Computed properties of BiSb5Se6 (P3m1)

BiSb5Se6 was modelled from BiSb5Te6 (P3m1; itself made from SbTe by substitution) by replacing Te by Se.

Method
Structure relaxed by PBE+D3(BJ) in the program VASP. Relaxed separately: the machine-learned potential MACE-MPA-0+D3(BJ).

Computing times, on virtual CPUs of a shared server
Method | k-points | One run
PBE+D3(BJ) (VASP) | 8×8×1 | 2.8 min on 1 CPU
r2SCAN+rVV10 (VASP) | 8×8×1 | 15 min on 1 CPU
MACE-MPA-0+D3(BJ) | n/a | under 1 s on 1 CPU
One run is the wall time to compute the 12-atom cell from scratch, at fixed geometry with those k-points, plus any analysis of its bands, orbitals and charges, which differs between methods.

Structure
The crystal is trigonal (P3m1). Its primitive cell in extended XYZ format, in Å:
12
Lattice="-2.0551 3.5596 0 -2.0551 -3.5596 0 0 0 22.3259" pbc="T T T"
Sb 0 0 19.513
Sb -2.055 1.187 15.888
Sb -2.055 -1.187 6.493
Sb -2.055 1.187 10.383
Sb -2.055 -1.187 12.012
Se -2.055 1.187 21.022
Se -2.055 -1.187 1.154
Se -2.055 1.187 4.69
Se -2.055 -1.187 17.683
Se 0 0 14.347
Se 0 0 8.025
Bi 0 0 2.747

Bi has 6 Se at 2.86 to 3.07 Å.

Properties
Property | Method and value
Formation energy (eV/atom) | PBE+D3(BJ) gives −0.249, MACE-MPA-0+D3(BJ) gives −0.283
Volume per atom (Å³) | PBE+D3(BJ) gives 27.22, MACE-MPA-0+D3(BJ) gives 27.19
Bulk modulus (GPa) | MACE-MPA-0+D3(BJ) gives 42

It has no band gap in PBE+D3(BJ).

Stability
At 0 K, MACE-MPA-0+D3(BJ) finds no imaginary vibration in a supercell of 48 atoms.